Relaxed structures from a DFT study of P on O's site in SiO2 (P3221)

They can include metastable forms and reference structures, such as a clean host or a free molecule. Learned potentials proposed many of the starting structures, and made any amorphous part.

A periodic cell (47 O, 1 P and 24 Si atoms, net moment 1 μB), relaxed in HSE06:
72
Lattice="-4.9196 -8.521 0 -9.8392 0 0 0 0 -10.8317" pbc="T T T"
Si -6.093 -2.057 -10.796
O -7.009 -6.284 -10.416
O -11.974 -6.081 -10.274
O -4.628 -1.814 -10.182
O -9.493 -1.689 -10.143
O -9.509 -6.741 -9.677
O -2.125 -2.483 -9.745
O -4.574 -6.797 -9.647
O -7.084 -2.53 -9.609
Si -6.094 -6.661 -9.129
Si -10.987 -6.509 -9.073
Si -3.564 -2.277 -9.064
Si -8.527 -2.209 -8.963
O -6.55 -8.047 -8.423
O -11.488 -7.868 -8.373
O -3.993 -3.682 -8.398
O -9.125 -3.553 -8.317
O -10.98 -5.348 -7.959
O -3.527 -1.173 -7.893
O -8.401 -1.103 -7.797
P -6.697 -5.181 -7.676
Si -12.434 -8.425 -7.192
Si -10.08 -4.245 -7.218
Si -2.607 -0.037 -7.236
Si -4.935 -4.068 -7.143
O -8.488 -7.422 -6.607
O -13.403 -7.272 -6.621
O -11.029 -3.121 -6.573
O -5.615 -2.725 -6.566
O -9.246 -4.937 -6.024
O -4.07 -4.779 -5.98
O -1.711 -0.623 -6.031
O -6.612 -0.417 -5.952
Si -8.616 -6.303 -5.442
Si -3.644 -6.219 -5.397
Si -1.226 -2.02 -5.397
Si -6.012 -1.779 -5.341
O -7.184 -6.023 -4.758
O -9.608 -1.807 -4.756
O -12.054 -6.046 -4.695
O -4.672 -1.505 -4.503
O -7.104 -2.482 -4.381
O -9.594 -6.837 -4.277
O -4.713 -6.753 -4.315
O -2.249 -2.531 -4.264
Si -8.53 -2.286 -3.659
Si -11.008 -6.539 -3.577
Si -6.154 -6.537 -3.632
Si -3.647 -2.266 -3.521
O -6.66 -7.93 -2.996
O -8.979 -3.685 -3.003
O -4.235 -3.668 -2.993
O -11.504 -7.907 -2.896
O -10.891 -5.383 -2.454
O -6.063 -5.441 -2.454
O -8.44 -1.182 -2.488
O -3.433 -1.309 -2.255
Si -9.918 -4.265 -1.826
Si -5.119 -4.312 -1.806
Si -7.538 -0.052 -1.787
Si -2.591 -0.036 -1.777
O -13.43 -7.455 -1.163
O -8.578 -7.487 -1.216
O -10.782 -3.072 -1.173
O -6.042 -3.191 -1.111
O -8.994 -4.929 -0.682
O -4.15 -4.946 -0.682
O -6.63 -0.687 -0.616
O -1.576 -0.551 -0.631
Si -8.54 -6.348 -0.076
Si -13.456 -6.314 -0.024
Si -10.916 -1.954 -0.015

A periodic cell (47 O, 1 P and 24 Si atoms, charge -1), relaxed in HSE06:
72
Lattice="-4.9196 -8.521 0 -9.8392 0 0 0 0 -10.8317" pbc="T T T"
Si -13.47 -6.318 -10.82
Si -10.939 -1.978 -10.824
Si -6.068 -2.023 -10.809
O -6.97 -6.324 -10.452
O -11.977 -6.095 -10.255
O -4.616 -1.775 -10.166
O -9.516 -1.681 -10.137
O -9.498 -6.752 -9.717
O -7.095 -2.47 -9.656
O -2.145 -2.53 -9.735
O -4.587 -6.815 -9.632
Si -6.118 -6.652 -9.077
Si -10.959 -6.518 -9.081
Si -3.584 -2.316 -9.039
Si -8.521 -2.19 -8.972
O -6.632 -8.13 -8.554
O -11.443 -7.88 -8.372
O -4.058 -3.721 -8.438
O -9.13 -3.524 -8.331
O -10.938 -5.356 -7.972
O -3.514 -1.25 -7.835
O -8.393 -1.076 -7.811
P -6.703 -5.322 -7.575
Si -2.591 -0.054 -7.274
Si -12.409 -8.415 -7.193
Si -10.047 -4.247 -7.228
Si -5.03 -4.147 -7.189
O -8.513 -7.503 -6.588
O -13.347 -7.238 -6.632
O -11.004 -3.13 -6.576
O -5.675 -2.763 -6.603
O -1.645 -0.613 -6.08
O -9.242 -4.94 -6.023
O -4.015 -4.699 -6.015
O -6.605 -0.435 -5.954
Si -8.583 -6.317 -5.484
Si -3.65 -6.151 -5.441
Si -1.186 -2.006 -5.426
Si -6 -1.813 -5.378
O -9.562 -1.801 -4.784
O -12.074 -5.992 -4.692
O -7.253 -6.027 -4.633
O -4.637 -1.557 -4.568
O -9.624 -6.852 -4.35
O -4.721 -6.712 -4.366
O -7.068 -2.469 -4.349
O -2.192 -2.495 -4.266
Si -8.506 -2.265 -3.661
Si -11.004 -6.518 -3.62
Si -6.129 -6.526 -3.618
Si -3.613 -2.264 -3.555
O -6.568 -7.934 -2.957
O -4.163 -3.662 -2.974
O -8.967 -3.65 -2.989
O -11.518 -7.876 -2.925
O -10.85 -5.381 -2.477
O -8.438 -1.152 -2.495
O -6.001 -5.427 -2.442
O -3.443 -1.264 -2.316
Si -9.897 -4.264 -1.824
Si -5.067 -4.297 -1.792
Si -7.529 -0.02 -1.802
Si -2.575 -0.028 -1.788
O -8.563 -7.465 -1.257
O -13.421 -7.438 -1.154
O -10.782 -3.097 -1.152
O -5.99 -3.158 -1.124
O -8.961 -4.926 -0.691
O -4.122 -4.933 -0.653
O -6.589 -0.657 -0.657
O -1.615 -0.595 -0.628
Si -8.495 -6.348 -0.088

A periodic cell (47 O, 1 P and 24 Si atoms, charge +4, net moment 1 μB), relaxed in DD-RSH-CAM:
72
Lattice="-4.9196 -8.521 0 -9.8392 0 0 0 0 -10.8317" pbc="T T T"
Si -1.187 -2.024 -10.732
O -7.274 -6.442 -10.383
O -4.731 -1.717 -10.169
O -4.804 -7.124 -10.08
Si -6.285 -7.608 -9.974
O -12.32 -5.975 -9.98
O -9.789 -6.737 -9.869
O -7.182 -2.397 -9.887
O -2.337 -2.603 -9.827
O -9.753 -1.785 -9.803
Si -11.14 -6.499 -9.079
Si -3.731 -2.317 -9.12
Si -8.43 -2.079 -9.015
O -6.628 -8.201 -8.562
O -4.298 -3.695 -8.448
O -11.502 -7.807 -8.276
O -8.712 -3.673 -8.271
O -10.837 -5.311 -7.998
O -3.52 -1.371 -7.852
P -7.538 -4.786 -7.834
O -8.209 -1.2 -7.744
Si -2.537 -0.24 -7.312
Si -9.958 -4.311 -7.238
Si -12.329 -8.475 -7.096
Si -4.834 -3.909 -7.008
O -8.314 -7.588 -6.633
O -8.59 -5.1 -6.566
O -13.385 -7.466 -6.486
O -10.622 -3.246 -6.378
O -5.707 -2.825 -6.367
O -4.373 -5.091 -6.166
O -1.557 -0.805 -6.21
O -6.419 -0.43 -5.945
Si -8.43 -6.516 -5.489
Si -3.7 -6.349 -5.378
Si -10.88 -2.018 -5.333
Si -5.916 -1.721 -5.178
O -12.154 -5.868 -4.787
O -7.103 -6.233 -4.728
O -9.495 -1.673 -4.677
O -9.709 -6.45 -4.63
O -4.512 -1.544 -4.457
O -2.133 -2.532 -4.308
O -4.666 -6.797 -4.215
O -7.013 -2.326 -4.225
Si -11.039 -6.293 -3.727
Si -8.438 -2.091 -3.552
Si -6.063 -6.523 -3.529
Si -3.476 -2.296 -3.483
O -11.356 -7.703 -3.059
O -4.075 -3.656 -2.935
O -8.897 -3.461 -2.896
O -6.513 -7.839 -2.735
O -10.844 -5.15 -2.636
O -6.038 -5.295 -2.536
O -8.347 -0.923 -2.488
O -3.151 -1.363 -2.215
Si -12.291 -8.327 -1.919
Si -9.897 -4.125 -1.868
Si -5.101 -4.211 -1.834
Si -7.521 -8.505 -1.731
O -8.685 -7.528 -1.298
O -13.165 -7.142 -1.335
O -5.972 -3 -1.266
O -10.719 -2.923 -1.146
O -9.088 -4.932 -0.743
O -6.516 -0.483 -0.743
O -4.344 -4.883 -0.594
O -1.667 -0.391 -0.292
Si -8.759 -6.377 -0.186
Si -3.728 -6.257 -0.092
Si -6.092 -1.888 -0.149

A periodic cell (47 O, 1 P and 24 Si atoms, charge +3), relaxed in DD-RSH-CAM:
72
Lattice="-4.9196 -8.521 0 -9.8392 0 0 0 0 -10.8317" pbc="T T T"
Si -11.057 -2.13 -10.581
O -7.249 -6.542 -10.506
O -4.739 -1.711 -10.156
Si -6.279 -7.657 -9.952
O -4.796 -7.153 -10.03
O -7.234 -2.29 -9.962
O -9.796 -6.792 -9.918
O -12.314 -5.96 -9.866
O -2.416 -2.69 -9.732
O -9.809 -1.891 -9.615
Si -11.067 -6.463 -9.03
Si -3.83 -2.371 -9.043
Si -8.393 -2.095 -8.944
O -6.667 -8.187 -8.529
O -4.522 -3.681 -8.414
O -11.413 -7.741 -8.174
O -8.509 -3.648 -8.186
O -10.632 -5.266 -8.021
P -7.352 -4.941 -7.892
O -3.583 -1.357 -7.839
O -8.135 -1.143 -7.733
Si -2.577 -0.262 -7.293
Si -9.743 -4.307 -7.202
Si -5.327 -4.025 -7.084
Si -12.295 -8.42 -7.04
O -8.323 -7.629 -6.551
O -13.395 -7.422 -6.495
O -8.417 -5.108 -6.506
O -10.47 -3.282 -6.332
O -5.726 -2.748 -6.295
O -4.658 -5.141 -6.209
O -1.559 -0.872 -6.249
O -6.431 -0.365 -5.848
Si -8.48 -6.504 -5.465
Si -3.847 -6.287 -5.424
Si -10.881 -2.06 -5.342
Si -5.93 -1.689 -5.121
O -9.859 -6.329 -4.772
O -12.327 -5.753 -4.79
O -9.559 -1.624 -4.607
O -7.261 -6.349 -4.513
O -2.173 -2.588 -4.366
O -4.549 -1.52 -4.336
O -4.755 -6.841 -4.245
O -7.051 -2.265 -4.164
Si -11.151 -6.193 -3.807
Si -3.475 -2.346 -3.477
Si -8.477 -2.03 -3.506
Si -6.09 -6.588 -3.445
O -11.423 -7.603 -3.112
O -4.071 -3.704 -2.911
O -8.928 -3.394 -2.829
O -10.898 -5.071 -2.698
O -6.425 -7.899 -2.587
O -6.014 -5.342 -2.476
O -8.378 -0.849 -2.453
O -3.041 -1.476 -2.193
Si -12.269 -8.276 -1.932
Si -9.916 -4.144 -1.854
Si -5.083 -4.244 -1.791
Si -2.554 -0.092 -1.664
O -8.702 -7.681 -1.304
O -13.099 -7.119 -1.243
O -5.954 -3.026 -1.243
O -10.708 -3.018 -0.993
O -6.415 -0.474 -0.852
O -9.079 -5.058 -0.843
O -4.329 -4.896 -0.535
Si -8.757 -6.482 -0.237
Si -6.074 -1.864 -0.174
O -1.652 -0.495 -0.203
Si -3.707 -6.257 0

A periodic cell (47 O, 1 P and 24 Si atoms, charge +2, net moment 1 μB), relaxed in DD-RSH-CAM:
72
Lattice="-4.9196 -8.521 0 -9.8392 0 0 0 0 -10.8317" pbc="T T T"
Si -3.693 -6.258 -10.82
Si -1.273 -2.02 -10.662
O -7.274 -6.505 -10.487
O -4.833 -7.13 -10.067
O -4.808 -1.811 -10.091
Si -6.311 -7.651 -9.98
O -9.82 -6.756 -9.895
O -7.341 -2.29 -9.912
O -9.824 -1.563 -9.867
O -12.335 -5.957 -9.815
O -2.404 -2.604 -9.733
Si -11.095 -6.5 -8.977
Si -3.828 -2.404 -9.004
Si -8.591 -2.073 -8.977
O -6.691 -8.265 -8.586
O -9.069 -3.483 -8.388
O -11.471 -7.856 -8.259
O -4.392 -3.752 -8.345
O -10.693 -5.437 -7.841
P -7.042 -5.25 -7.831
O -3.633 -1.352 -7.821
O -8.302 -1.121 -7.748
Si -9.753 -4.33 -7.254
Si -2.55 -0.318 -7.303
Si -12.37 -8.458 -7.091
Si -5.237 -4.124 -7.029
O -8.356 -5.112 -6.603
O -8.218 -7.674 -6.501
O -13.368 -7.365 -6.509
O -5.805 -2.826 -6.357
O -1.515 -1.042 -6.35
O -10.454 -3.503 -6.132
O -4.38 -4.981 -6.02
O -6.501 -0.426 -5.906
Si -8.362 -6.446 -5.52
Si -3.71 -6.272 -5.367
Si -10.865 -2.166 -5.338
Si -5.974 -1.751 -5.2
O -9.672 -6.383 -4.678
O -12.157 -5.857 -4.74
O -7.086 -6.213 -4.646
O -9.572 -1.627 -4.604
O -4.579 -1.565 -4.444
O -2.177 -2.551 -4.31
O -4.643 -6.831 -4.199
O -7.062 -2.297 -4.185
Si -10.986 -6.251 -3.752
Si -6.029 -6.549 -3.496
Si -3.523 -2.306 -3.5
Si -8.472 -2.01 -3.516
O -11.282 -7.642 -3.029
O -4.096 -3.646 -2.874
O -8.918 -3.342 -2.775
O -6.512 -7.856 -2.702
O -10.809 -5.1 -2.659
O -5.979 -5.351 -2.465
O -8.338 -0.802 -2.498
O -3.193 -1.351 -2.246
Si -12.21 -8.289 -1.898
Si -5.088 -4.232 -1.762
Si -9.92 -4.089 -1.815
Si -7.571 -8.502 -1.736
O -8.748 -7.517 -1.346
O -13.032 -7.117 -1.216
O -6.016 -3.08 -1.178
O -10.809 -2.969 -1.05
O -6.42 -0.53 -0.801
O -9.099 -4.936 -0.737
O -4.289 -4.89 -0.539
O -1.766 -0.408 -0.299
Si -8.782 -6.388 -0.196
Si -6.158 -1.927 -0.09

A periodic cell (47 O, 1 P and 24 Si atoms, charge +1), relaxed in DD-RSH-CAM:
72
Lattice="-4.9196 -8.521 0 -9.8392 0 0 0 0 -10.8317" pbc="T T T"
Si -3.731 -6.189 -10.753
Si -10.849 -2.203 -10.671
O -7.25 -6.187 -10.458
O -4.612 -1.698 -10.267
O -12.146 -5.972 -10.078
O -9.701 -6.865 -9.934
O -6.989 -2.591 -9.853
O -2.23 -2.599 -9.741
O -9.559 -2.143 -9.709
O -4.826 -6.358 -9.593
Si -6.357 -6.387 -9.178
Si -10.98 -6.421 -9.107
Si -3.625 -2.185 -9.118
Si -8.222 -2.341 -8.917
O -6.652 -7.715 -8.357
O -4.234 -3.467 -8.389
O -11.428 -7.633 -8.191
O -10.58 -5.151 -8.211
O -8.327 -3.812 -8.021
O -3.474 -1.045 -8.024
O -7.99 -1.217 -7.843
P -7.002 -4.952 -7.565
Si -7.532 -8.477 -7.261
Si -9.785 -4.291 -7.176
Si -12.297 -8.434 -7.131
Si -5.092 -3.917 -7.139
O -10.535 -2.974 -6.758
O -13.481 -7.526 -6.593
O -8.529 -7.517 -6.467
O -4.332 -5.059 -6.358
O -5.513 -2.692 -6.257
O -1.608 -0.624 -6.226
O -9.302 -5.077 -5.911
O -6.467 -0.356 -5.901
Si -10.968 -1.979 -5.559
Si -3.817 -6.333 -5.546
Si -8.742 -6.457 -5.292
Si -5.965 -1.659 -5.139
O -12.248 -6.031 -4.873
O -2.345 -2.598 -4.73
O -9.694 -1.711 -4.656
O -7.393 -6.23 -4.503
O -4.86 -6.741 -4.431
O -9.864 -6.902 -4.263
O -7.165 -2.255 -4.281
O -4.667 -1.415 -4.254
Si -11.262 -6.411 -3.677
Si -6.167 -6.554 -3.55
Si -3.487 -2.313 -3.644
Si -8.595 -2.139 -3.58
O -4.088 -3.697 -3.131
O -9 -3.549 -2.969
O -11.84 -7.606 -2.806
O -11.076 -5.111 -2.773
O -6.393 -7.898 -2.735
O -5.984 -5.345 -2.537
O -2.868 -1.539 -2.411
O -8.549 -1.057 -2.41
Si -9.954 -4.328 -1.964
Si -4.994 -4.259 -1.94
Si -12.594 -8.454 -1.698
Si -2.275 -0.259 -1.689
O -5.835 -3.064 -1.297
O -9.096 -5.39 -1.167
O -8.405 -7.922 -1.102
O -10.618 -3.308 -0.947
O -13.526 -7.503 -0.824
O -4.086 -4.92 -0.807
O -6.624 -0.643 -0.72
O -1.314 -0.787 -0.515
Si -8.652 -6.6 -0.267
Si -6 -1.986 -0.146

A periodic cell (47 O, 1 P and 24 Si atoms, net moment 1 μB), relaxed in DD-RSH-CAM:
72
Lattice="-4.9196 -8.521 0 -9.8392 0 0 0 0 -10.8317" pbc="T T T"
Si -6.112 -2.093 -10.798
O -7.063 -6.314 -10.371
O -12.031 -6.09 -10.226
O -4.692 -1.841 -10.131
O -9.558 -1.701 -10.085
O -2.19 -2.451 -9.801
O -4.622 -6.794 -9.694
O -9.567 -6.727 -9.733
O -7.148 -2.515 -9.659
Si -6.106 -6.657 -9.136
Si -10.998 -6.475 -9.077
Si -3.583 -2.251 -9.067
Si -8.541 -2.179 -8.959
O -6.54 -8.003 -8.389
O -3.959 -3.624 -8.35
O -11.466 -7.794 -8.323
O -9.104 -3.483 -8.249
O -10.926 -5.29 -8.021
O -8.349 -1.052 -7.85
O -3.506 -1.125 -7.945
P -6.665 -5.147 -7.696
Si -12.399 -8.415 -7.191
Si -10.05 -4.241 -7.217
Si -2.588 -0.04 -7.242
Si -4.882 -4.062 -7.125
O -8.431 -7.446 -6.571
O -13.36 -7.306 -6.571
O -10.997 -3.174 -6.52
O -5.547 -2.763 -6.491
O -9.234 -4.994 -6.076
O -1.706 -0.688 -6.085
O -4.036 -4.831 -6.017
O -6.585 -0.466 -5.998
Si -8.632 -6.326 -5.444
Si -3.656 -6.243 -5.388
Si -1.255 -2.05 -5.399
Si -6.027 -1.8 -5.335
O -7.248 -6.038 -4.712
O -9.685 -1.828 -4.699
O -12.116 -6.074 -4.63
O -4.779 -6.731 -4.37
O -7.176 -2.461 -4.445
O -4.757 -1.517 -4.428
O -9.654 -6.829 -4.33
O -2.335 -2.514 -4.328
Si -8.551 -2.257 -3.667
Si -11.014 -6.516 -3.573
Si -6.174 -6.511 -3.636
Si -3.673 -2.243 -3.517
O -6.645 -7.871 -2.954
O -8.957 -3.618 -2.952
O -4.226 -3.62 -2.942
O -11.471 -7.846 -2.836
O -8.392 -1.128 -2.554
O -6.032 -5.401 -2.503
O -10.838 -5.336 -2.511
O -3.382 -1.276 -2.304
Si -9.884 -4.261 -1.825
Si -5.097 -4.322 -1.805
Si -7.501 -0.055 -1.793
Si -2.557 -0.035 -1.779
O -8.541 -7.531 -1.179
O -13.378 -7.509 -1.11
O -6.002 -3.25 -1.056
O -10.732 -3.11 -1.117
O -8.975 -4.99 -0.737
O -4.14 -5.02 -0.738
O -6.611 -0.76 -0.676
O -1.548 -0.595 -0.676
Si -8.557 -6.377 -0.084
Si -13.468 -6.347 -0.027
Si -10.929 -1.971 -0.014

A periodic cell (47 O, 1 P and 24 Si atoms, charge -1), relaxed in DD-RSH-CAM:
72
Lattice="-4.9196 -8.521 0 -9.8392 0 0 0 0 -10.8317" pbc="T T T"
Si -13.479 -6.352 -10.825
Si -6.088 -2.062 -10.808
Si -10.95 -1.99 -10.824
O -7.023 -6.35 -10.407
O -12.03 -6.105 -10.211
O -4.682 -1.804 -10.117
O -9.58 -1.691 -10.078
O -9.553 -6.735 -9.771
O -2.208 -2.488 -9.789
O -4.63 -6.809 -9.677
O -7.163 -2.454 -9.709
Si -6.123 -6.64 -9.082
Si -10.97 -6.484 -9.087
Si -3.601 -2.288 -9.04
Si -8.536 -2.16 -8.967
O -6.618 -8.084 -8.516
O -4.014 -3.672 -8.394
O -11.42 -7.805 -8.322
O -9.108 -3.452 -8.258
O -10.885 -5.295 -8.039
O -3.504 -1.201 -7.882
O -8.341 -1.025 -7.864
P -6.676 -5.277 -7.601
Si -2.572 -0.059 -7.275
Si -12.375 -8.405 -7.194
Si -10.018 -4.243 -7.227
Si -4.971 -4.146 -7.179
O -8.443 -7.515 -6.553
O -13.306 -7.274 -6.582
O -10.973 -3.185 -6.522
O -5.591 -2.802 -6.534
O -9.232 -5 -6.074
O -1.64 -0.68 -6.13
O -3.976 -4.755 -6.048
O -6.582 -0.487 -6.001
Si -8.607 -6.342 -5.476
Si -3.661 -6.179 -5.433
Si -1.216 -2.039 -5.427
Si -6.013 -1.838 -5.374
O -9.64 -1.823 -4.727
O -7.313 -6.054 -4.604
O -12.14 -6.027 -4.62
O -4.725 -1.563 -4.488
O -9.689 -6.846 -4.398
O -4.79 -6.688 -4.422
O -7.141 -2.456 -4.418
O -2.279 -2.482 -4.328
Si -8.526 -2.239 -3.669
Si -11.014 -6.497 -3.61
Si -6.153 -6.498 -3.63
Si -3.64 -2.239 -3.549
O -6.555 -7.869 -2.916
O -11.482 -7.818 -2.86
O -8.947 -3.584 -2.936
O -4.158 -3.609 -2.922
O -8.389 -1.102 -2.561
O -5.979 -5.38 -2.505
O -10.797 -5.333 -2.533
O -3.387 -1.227 -2.363
Si -9.864 -4.258 -1.821
Si -5.05 -4.307 -1.795
Si -7.491 -0.029 -1.804
Si -2.54 -0.023 -1.79
O -8.528 -7.507 -1.222
O -13.368 -7.498 -1.101
O -5.955 -3.219 -1.067
O -10.731 -3.132 -1.094
O -8.944 -4.982 -0.742
O -4.116 -5.012 -0.716
O -6.568 -0.735 -0.715
O -1.582 -0.633 -0.675
Si -8.512 -6.374 -0.095

A periodic cell (48 O and 24 Si atoms), relaxed in DD-RSH-CAM:
72
Lattice="-4.9196 -8.521 0 -9.8392 0 0 0 0 -10.8317" pbc="T T T"
O -9.595 -1.776 -10.157
O -12.087 -6.036 -10.094
O -7.163 -6.033 -10.135
O -4.669 -1.776 -10.146
O -9.626 -6.765 -9.777
O -4.708 -6.774 -9.784
O -7.134 -2.466 -9.751
O -2.213 -2.484 -9.73
Si -6.094 -6.506 -9.056
Si -8.541 -2.23 -9.052
Si -11.002 -6.506 -9.029
Si -3.623 -2.235 -9.037
O -6.569 -7.851 -8.355
O -9.018 -3.577 -8.364
O -11.473 -7.852 -8.325
O -4.109 -3.58 -8.345
O -10.826 -5.377 -7.922
O -5.933 -5.374 -7.948
O -8.413 -1.096 -7.94
O -3.494 -1.097 -7.931
Si -9.908 -4.272 -7.24
Si -5.022 -4.278 -7.244
Si -7.482 -0.02 -7.232
Si -2.555 -0.016 -7.24
O -13.315 -7.45 -6.525
O -8.382 -7.446 -6.524
O -10.832 -3.196 -6.523
O -5.949 -3.199 -6.534
O -8.963 -4.949 -6.153
O -1.623 -0.708 -6.152
O -4.096 -4.962 -6.145
O -6.571 -0.721 -6.13
Si -13.445 -6.296 -5.434
Si -8.507 -6.292 -5.434
Si -6.079 -2.06 -5.43
Si -10.977 -2.043 -5.436
O -7.108 -6.053 -4.725
O -12.04 -6.023 -4.743
O -9.575 -1.77 -4.735
O -4.665 -1.805 -4.747
O -9.589 -6.72 -4.338
O -4.644 -6.739 -4.31
O -7.125 -2.507 -4.314
O -2.198 -2.482 -4.331
Si -10.994 -6.485 -3.636
Si -6.051 -6.49 -3.615
Si -8.532 -2.233 -3.622
Si -3.605 -2.227 -3.635
O -11.473 -7.84 -2.954
O -6.526 -7.832 -2.908
O -9.045 -3.569 -2.931
O -4.081 -3.563 -2.914
O -10.87 -5.361 -2.514
O -5.931 -5.339 -2.522
O -8.388 -1.094 -2.518
O -3.478 -1.07 -2.549
Si -12.381 -8.518 -1.834
Si -7.473 -8.518 -1.827
Si -9.953 -4.261 -1.823
Si -5.009 -4.252 -1.817
O -13.288 -7.417 -1.13
O -8.393 -7.422 -1.135
O -10.877 -3.178 -1.115
O -5.934 -3.166 -1.119
O -9.026 -4.944 -0.724
O -4.094 -4.946 -0.715
O -6.54 -0.679 -0.729
O -1.655 -0.697 -0.713
Si -13.461 -6.294 -0.016
Si -8.555 -6.293 -0.025
Si -11.005 -2.037 -0.012
Si -6.071 -2.023 -0.02

A periodic cell (47 O, 1 P and 24 Si atoms, charge +5), relaxed in HSE06:
72
Lattice="-4.9196 -8.521 0 -9.8392 0 0 0 0 -10.8317" pbc="T T T"
Si -1.304 -2.116 -10.728
O -4.752 -7.307 -10.364
O -7.276 -6.469 -10.377
O -4.584 -1.882 -10.153
Si -6.257 -7.657 -10.074
O -9.667 -1.883 -10.135
O -9.796 -6.9 -9.852
O -12.348 -5.988 -9.786
O -7.057 -2.384 -9.792
O -2.213 -2.594 -9.505
Si -8.441 -2.004 -9.152
Si -11.069 -6.493 -8.984
Si -3.662 -2.218 -8.903
O -6.398 -8.265 -8.611
O -8.587 -3.485 -8.153
O -11.4 -7.748 -8.063
O -10.643 -5.257 -7.986
O -8.456 -0.96 -7.971
O -4.153 -3.429 -7.904
O -3.6 -1.006 -7.848
P -7.289 -4.372 -7.505
Si -2.441 -0.022 -7.345
Si -9.88 -4.169 -7.211
Si -12.509 -8.4 -7.142
O -8.077 -7.199 -6.807
O -13.544 -7.396 -6.473
O -6.416 -3.296 -6.541
O -10.668 -3.067 -6.47
O -8.496 -4.795 -6.355
Si -4.654 -3.607 -6.429
O -1.622 -0.619 -6.092
O -6.709 -0.664 -6.004
O -4.445 -5.001 -5.804
Si -8.29 -6.35 -5.481
Si -3.715 -6.357 -5.252
Si -6.342 -1.988 -5.29
Si -10.904 -1.908 -5.34
O -4.692 -2.399 -5.179
O -12.071 -5.958 -4.82
O -9.602 -6.557 -4.662
O -6.979 -6.096 -4.648
O -9.531 -1.629 -4.588
O -2.193 -2.591 -4.392
O -4.575 -6.913 -4.027
O -7.101 -2.445 -4.016
Si -10.954 -6.437 -3.761
Si -3.539 -2.529 -3.574
Si -6.034 -6.634 -3.432
Si -8.566 -2.06 -3.361
O -11.246 -7.913 -3.166
O -4.152 -3.847 -2.976
O -6.607 -8.039 -2.862
O -9.051 -3.424 -2.723
O -10.829 -5.312 -2.628
O -3.57 -1.313 -2.53
O -6.05 -5.517 -2.284
O -8.385 -0.863 -2.33
Si -12.155 -8.337 -1.884
Si -10.058 -4.21 -1.768
Si -2.781 -0.07 -1.846
Si -5.123 -4.327 -1.728
O -8.747 -7.489 -1.371
O -12.815 -6.98 -1.357
O -5.985 -3.054 -1.267
O -11.113 -3.103 -1.147
O -6.363 -0.51 -0.712
O -9.207 -4.922 -0.591
O -4.247 -4.848 -0.487
O -1.846 -0.515 -0.385
Si -8.786 -6.408 -0.155
Si -13.456 -6.27 -0.079
Si -5.983 -1.943 -0.112

A periodic cell (48 O and 24 Si atoms), relaxed in HSE06:
72
Lattice="-4.9196 -8.521 0 -9.8392 0 0 0 0 -10.8317" pbc="T T T"
O -12.024 -6.003 -10.151
O -7.099 -6.023 -10.182
O -9.546 -1.761 -10.206
O -4.622 -1.773 -10.199
O -9.562 -6.777 -9.707
O -4.637 -6.797 -9.72
O -7.088 -2.488 -9.687
O -2.161 -2.496 -9.67
Si -10.999 -6.535 -9.026
Si -6.076 -6.54 -9.048
Si -8.546 -2.264 -9.047
Si -3.619 -2.26 -9.034
O -11.525 -7.919 -8.4
O -6.596 -7.92 -8.406
O -9.066 -3.651 -8.418
O -4.132 -3.639 -8.385
O -5.975 -5.429 -7.883
O -8.476 -1.156 -7.873
O -3.56 -1.137 -7.878
O -10.885 -5.445 -7.844
Si -9.961 -4.278 -7.23
Si -5.059 -4.28 -7.232
Si -7.53 -0.022 -7.233
Si -2.605 -0.011 -7.239
O -13.368 -7.397 -6.577
O -8.44 -7.38 -6.589
O -6.012 -3.16 -6.578
O -10.9 -3.144 -6.58
O -8.997 -4.872 -6.08
O -4.119 -4.899 -6.077
O -6.591 -0.652 -6.086
O -1.673 -0.647 -6.088
Si -13.431 -6.271 -5.425
Si -8.497 -6.259 -5.433
Si -10.984 -2.016 -5.43
Si -6.078 -2.028 -5.429
O -11.973 -6.022 -4.792
O -7.043 -6.037 -4.787
O -9.535 -1.753 -4.782
O -4.623 -1.79 -4.793
O -4.586 -6.759 -4.252
O -9.519 -6.746 -4.273
O -7.083 -2.515 -4.264
O -2.152 -2.511 -4.273
Si -10.973 -6.521 -3.629
Si -6.045 -6.522 -3.616
Si -8.536 -2.255 -3.62
Si -3.606 -2.264 -3.63
O -11.489 -7.911 -2.998
O -6.557 -7.898 -2.962
O -9.076 -3.626 -2.974
O -4.112 -3.631 -2.952
O -10.915 -5.416 -2.455
O -5.989 -5.39 -2.469
O -8.447 -1.134 -2.463
O -3.536 -1.116 -2.499
Si -12.422 -8.516 -1.83
Si -7.518 -8.519 -1.824
Si -9.992 -4.265 -1.812
Si -5.059 -4.256 -1.809
O -13.335 -7.355 -1.192
O -8.45 -7.376 -1.182
O -10.937 -3.14 -1.157
O -6.007 -3.125 -1.168
O -9.05 -4.883 -0.659
O -6.579 -0.619 -0.664
O -1.69 -0.636 -0.66
O -4.14 -4.883 -0.643
Si -13.453 -6.266 -0.012
Si -8.54 -6.266 -0.015
Si -6.077 -2.002 -0.013
Si -1.165 -2.008 -0.009
